Relaxed structures: CrAl3O6

One point defect at a time was put into CrAl3O6: Al vacancy (site 1 of 3); Al vacancy (site 3 of 3). The perfect cell has 40 atoms. Its lattice was held, and the atoms relaxed.

A neutral Al vacancy (site 1 of 3) in CrAl3O6 (R3), 40-atom cell, spin-polarized, relaxed in PBE (VASP):
{"group": "R3", "cell": {"a": 9.733, "c": 13.252}, "sites": [["Al", "3a", 0, 0, 0.6479], ["Al", "3a", 0, 0, 0.8534], ["Al", "9b", 0.005, 0.5026, 0.1484], ["Al", "9b", 0.01, 0.5046, 0.8532], ["Al", "9b", 0.1651, 0.831, 0.983], ["Cr", "3a", 0, 0, 0.3362], ["Cr", "9b", 0.1672, 0.8294, 0.6861], ["O", "9b", 0, 0.6541, 0.2481], ["O", "9b", 0.0008, 0.1639, 0.2585], ["O", "9b", 0.0024, 0.3493, 0.7548], ["O", "9b", 0.0125, 0.1788, 0.5834], ["O", "9b", 0.0145, 0.8149, 0.0817], ["O", "9b", 0.1539, 0.1478, 0.752], ["O", "9b", 0.1664, 0.4889, 0.585], ["O", "9b", 0.1678, 0.6792, 0.0844]]}

A neutral Al vacancy (site 3 of 3) in CrAl3O6 (R3), 40-atom cell, spin-polarized, relaxed in PBE (VASP):
{"group": "R3", "cell": {"a": 9.733, "c": 13.252}, "sites": [["Al", "3a", 0, 0, 0.1507], ["Al", "3a", 0, 0, 0.6596], ["Al", "9b", 0.1651, 0.3338, 0.9825], ["Al", "9b", 0.1692, 0.339, 0.1885], ["Al", "9b", 0.1709, 0.8237, 0.4823], ["Cr", "3a", 0, 0, 0.3534], ["Cr", "9b", 0.1666, 0.3365, 0.6836], ["O", "9b", 0.002, 0.1554, 0.2506], ["O", "9b", 0.0023, 0.84, 0.7413], ["O", "9b", 0.0101, 0.1728, 0.5857], ["O", "9b", 0.0148, 0.6739, 0.5812], ["O", "9b", 0.0156, 0.8377, 0.0846], ["O", "9b", 0.0172, 0.3376, 0.0876], ["O", "9b", 0.1522, 0.4674, 0.5875], ["O", "9b", 0.1593, 0.6802, 0.0867]]}
